Relaxed structures: Na3AgBr3I

In Na3AgBr3I, every Na atom was replaced by Li, K or Au. Each began in the structure of Na3AgBr3I, and the atoms and the lattice relaxed within its symmetry.

Na3AgBr3I (Cm), relaxed in r2SCAN+SOC (our DFT code):
{"group": "Cm", "cell": {"a": 9.419, "b": 9.337, "c": 7.921, "beta": 125.16}, "sites": [["Ag", "2a", 0.3792, 0, 0.2527], ["Br", "2a", 0.4994, 0, 0.0104], ["Br", "4b", 0.0023, 0.2593, 0.4949], ["I", "2a", 0.0145, 0, 0.0091], ["Na", "2a", 0.3655, 0.5, 0.2662], ["Na", "4b", 0.3684, 0.2344, 0.7358]]}

Na3AgBr3I (Cm), relaxed in HSE06 (our DFT code):
{"group": "Cm", "cell": {"a": 9.452, "b": 9.377, "c": 8.018, "beta": 125.11}, "sites": [["Ag", "2a", 0.3795, 0, 0.2525], ["Br", "2a", 0.4985, 0, 0.0099], ["Br", "4b", 0.0017, 0.2592, 0.495], ["I", "2a", 0.0145, 0, 0.0094], ["Na", "2a", 0.3657, 0.5, 0.2649], ["Na", "4b", 0.3692, 0.2351, 0.7367]]}

Li3AgBr3I (Cm), relaxed in PBEsol (our DFT code):
{"group": "Cm", "cell": {"a": 8.52, "b": 8.496, "c": 7.321, "beta": 125.33}, "sites": [["Ag", "2a", 0.3782, 0, 0.2515], ["Br", "2a", 0.0077, 0.5, 0.9946], ["Br", "4b", 0.0091, 0.2418, 0.5103], ["I", "2a", 0.4845, 0.5, 0.9917], ["Li", "2a", 0.3668, 0.5, 0.2687], ["Li", "4b", 0.3723, 0.2334, 0.7364]]}

Li3AgBr3I (Cm), relaxed in r2SCAN+SOC (our DFT code):
{"group": "Cm", "cell": {"a": 8.615, "b": 8.608, "c": 7.402, "beta": 125.46}, "sites": [["Ag", "2a", 0.3709, 0.5, 0.2533], ["Br", "2a", 0.4834, 0, 0.9912], ["Br", "4b", 0.0037, 0.2609, 0.5116], ["I", "2a", 0.0077, 0, 0.9919], ["Li", "2a", 0.4004, 0, 0.2674], ["Li", "4b", 0.365, 0.234, 0.7365]]}

Li3AgBr3I (Cm), relaxed in HSE06 (our DFT code):
{"group": "Cm", "cell": {"a": 8.633, "b": 8.631, "c": 7.43, "beta": 125.38}, "sites": [["Ag", "2a", 0.3711, 0.5, 0.2523], ["Br", "2a", 0.4826, 0, 0.9909], ["Br", "4b", 0.004, 0.2613, 0.512], ["I", "2a", 0.0078, 0, 0.9911], ["Li", "2a", 0.3998, 0, 0.2674], ["Li", "4b", 0.3653, 0.2343, 0.7371]]}

Li3AgBr3I (Cm), relaxed in optB88-vdW (SIESTA):
{"group": "Cm", "cell": {"a": 8.635, "b": 8.627, "c": 7.395, "beta": 125.67}, "sites": [["Ag", "2a", 0.382, 0, 0.2553], ["Br", "2a", 0.0069, 0.5, 0.9908], ["Br", "4b", 0.0098, 0.2382, 0.5123], ["I", "2a", 0.4809, 0.5, 0.9898], ["Li", "2a", 0.3649, 0.5, 0.2671], ["Li", "4b", 0.3728, 0.2336, 0.7362]]}

K3AgBr3I (Cm), relaxed in PBEsol (our DFT code):
{"group": "Cm", "cell": {"a": 9.47, "b": 9.426, "c": 7.734, "beta": 125.88}, "sites": [["Ag", "2a", 0.1025, 0.5, 0.4851], ["Br", "2a", 0.4768, 0, 0.0625], ["Br", "4b", 0.4514, 0.2367, 0.5032], ["I", "2a", 0.4138, 0.5, 0.911], ["K", "2a", 0.1981, 0, 0.5201], ["K", "4b", 0.203, 0.2561, 0.0075]]}

K3AgBr3I (Cm), relaxed in r2SCAN+SOC (our DFT code):
{"group": "Cm", "cell": {"a": 9.537, "b": 9.535, "c": 7.843, "beta": 126.01}, "sites": [["Ag", "2a", 0.1111, 0.5, 0.4851], ["Br", "2a", 0.4725, 0, 0.0556], ["Br", "4b", 0.4513, 0.2365, 0.5019], ["I", "2a", 0.4167, 0.5, 0.9247], ["K", "2a", 0.1967, 0, 0.5183], ["K", "4b", 0.2002, 0.255, 0.0062]]}

K3AgBr3I (Cm), relaxed in HSE06 (our DFT code):
{"group": "Cm", "cell": {"a": 9.709, "b": 9.642, "c": 7.916, "beta": 126.3}, "sites": [["Ag", "2a", 0.108, 0.5, 0.4859], ["Br", "2a", 0.4708, 0, 0.0544], ["Br", "4b", 0.4557, 0.2351, 0.5016], ["I", "2a", 0.4157, 0.5, 0.9267], ["K", "2a", 0.1987, 0, 0.5184], ["K", "4b", 0.1977, 0.2551, 0.0057]]}

K3AgBr3I (Cm), relaxed in optB88-vdW (SIESTA):
{"group": "Cm", "cell": {"a": 9.337, "b": 9.341, "c": 7.75, "beta": 125.6}, "sites": [["Ag", "2a", 0.3876, 0, 0.5188], ["Br", "2a", 0.0276, 0.5, 0.9518], ["Br", "4b", 0.056, 0.2584, 0.4951], ["I", "2a", 0.0772, 0, 0.0737], ["K", "2a", 0.3098, 0.5, 0.4843], ["K", "4b", 0.2929, 0.2446, 0.9906]]}

AgAu3Br3I (Cm), relaxed in PBEsol (our DFT code):
{"group": "Cm", "cell": {"a": 8.495, "b": 8.831, "c": 6.695, "beta": 98.53}, "sites": [["Ag", "2a", 0.4016, 0, 0.5813], ["Au", "2a", 0.3215, 0, 0.9742], ["Au", "4b", 0.1802, 0.1636, 0.2697], ["Br", "2a", 0.1029, 0.5, 0.9544], ["Br", "4b", 0.4, 0.2889, 0.4878], ["I", "2a", 0.0136, 0, 0.9751]]}

AgAu3Br3I (Cm), relaxed in r2SCAN+SOC (our DFT code):
{"group": "Cm", "cell": {"a": 8.649, "b": 8.946, "c": 6.915, "beta": 96.82}, "sites": [["Ag", "2a", 0.4021, 0, 0.5734], ["Au", "2a", 0.3307, 0, 0.9662], ["Au", "4b", 0.1945, 0.1614, 0.2648], ["Br", "2a", 0.1053, 0.5, 0.9297], ["Br", "4b", 0.3721, 0.2937, 0.5052], ["I", "2a", 0.0284, 0, 0.9906]]}

AgAu3Br3I (Cm), relaxed in mBEEF (VASP):
{"group": "Cm", "cell": {"a": 8.842, "b": 9.227, "c": 7.337, "beta": 100.39}, "sites": [["Ag", "2a", 0.3914, 0, 0.5868], ["Au", "2a", 0.3352, 0, 0.9645], ["Au", "4b", 0.2081, 0.154, 0.2569], ["Br", "2a", 0.099, 0.5, 0.9278], ["Br", "4b", 0.355, 0.2878, 0.5079], ["I", "2a", 0.0483, 0, 0.9914]]}

AgAu3Br3I (Cm), relaxed in HSE06 (our DFT code):
{"group": "Cm", "cell": {"a": 8.916, "b": 9.271, "c": 7.614, "beta": 99.53}, "sites": [["Ag", "2a", 0.4065, 0, 0.5869], ["Au", "2a", 0.3248, 0, 0.9622], ["Au", "4b", 0.2024, 0.1567, 0.2616], ["Br", "2a", 0.0869, 0.5, 0.9195], ["Br", "4b", 0.3678, 0.2785, 0.4995], ["I", "2a", 0.0414, 0, 0.0093]]}
